Crystal record: ZrWS3Se (Pm)

ZrWS3Se was modelled from ZrSnS3Se (Pm; itself made from SnS2 by substitution) by replacing Sn by W.

How was it computed?
We optimised the atoms and lattice with plane-wave r2SCAN+rVV10 in VASP, keeping the symmetry. We then ran the hybrid HSE06 (VASP) on the result. For comparison we relaxed it with rev-vdW-DF2 (VASP).

Computing times, on virtual CPUs of a shared Intel Xeon server
Method | k-points | One run
r2SCAN+rVV10 (VASP) | 7×12×7 | 3.7 min on 4 CPUs
rev-vdW-DF2 (VASP) | 7×12×7 | 2.2 min on 2 CPUs
TPSS (VASP) | 7×12×7 | 5.1 min on 2 CPUs
TM (VASP) | 7×12×7 | 5 min on 2 CPUs
HSE06 (VASP) | 6×10×6 | 21 min on 16 CPUs
One run is the wall time to compute the 6-atom cell from scratch, at fixed geometry with those k-points, plus any analysis of its bands, orbitals and charges, which differs between methods. HSE06 (VASP) takes its exact exchange from every second k-point along each axis.

The formation energy's elemental references include the S8 molecule. HSE06 tends to make a metal's bands too wide and its moments too large, so a GGA is often nearer to measurement. The density of states is a broadened average over interpolated bands, and can be 20% or more from the value at the Fermi level itself.

Where are the atoms?
data_ZrWS3Se
_symmetry_space_group_name_H-M 'Pm'
_symmetry_Int_Tables_number 6
_cell_length_a 5.991
_cell_length_b 3.439
_cell_length_c 6.001
_cell_angle_alpha 90
_cell_angle_beta 90.26
_cell_angle_gamma 90
loop_
_atom_site_label
_atom_site_fract_x
_atom_site_fract_y
_atom_site_fract_z
S1 0.2436 0 0.3456
S2 0.7382 0.5 0.1811
S3 0.7523 0 0.65
Se1 0.2775 0.5 0.8216
Zr1 0.9898 0 0.0042
W1 0.9986 0.5 0.4975

What does the calculation predict?
Formation energy (eV/atom): r2SCAN+rVV10 gives −1.094, rev-vdW-DF2 gives −1.032
Volume per atom (Å³): r2SCAN+rVV10 gives 20.61, rev-vdW-DF2 gives 20.16
Density of states at E_F (states/eV per atom): r2SCAN+rVV10 gives 0.54, HSE06 gives 0.27, rev-vdW-DF2 gives 0.52

It has no band gap in r2SCAN+rVV10. It has none in HSE06 either. The tight-binding model GFN1-xTB disagrees on the density of states at E_F, giving 0.88 states/eV per atom.